Relaxed structures: MoMn2Si

One point defect at a time was put into MoMn2Si: Si vacancy; Mn-on-Si antisite. The perfect cell has 32 atoms. Its lattice was held, and the atoms relaxed.

MoMn2Si (Fm-3m), relaxed in PBEsol (GPAW):
{"group": "Fm-3m", "cell": {"a": 5.735}, "sites": [["Mn", "8c", 0.25, 0.25, 0.25], ["Mo", "4a", 0, 0, 0], ["Si", "4b", 0, 0, 0.5]]}

A neutral Si vacancy in MoMn2Si (Fm-3m), 32-atom cell, spin-polarized, relaxed in PBEsol (GPAW):
{"group": "Fm-3m", "cell": {"a": 11.47}, "sites": [["Mn", "32f", 0.1236, 0.1236, 0.3764], ["Mn", "32f", 0.1252, 0.1252, 0.1252], ["Mo", "8c", 0.25, 0.25, 0.25], ["Mo", "24e", 0, 0, 0.2526], ["Si", "4a", 0, 0, 0], ["Si", "24d", 0, 0.25, 0.25]]}

A neutral Mn-on-Si antisite in MoMn2Si (Fm-3m), 32-atom cell, spin-polarized, relaxed in PBEsol (GPAW):
{"group": "Fm-3m", "cell": {"a": 11.47}, "sites": [["Mn", "4b", 0, 0, 0.5], ["Mn", "32f", 0.1249, 0.1249, 0.3751], ["Mn", "32f", 0.1255, 0.1255, 0.1255], ["Mo", "8c", 0.25, 0.25, 0.25], ["Mo", "24e", 0, 0, 0.2509], ["Si", "4a", 0, 0, 0], ["Si", "24d", 0, 0.25, 0.25]]}
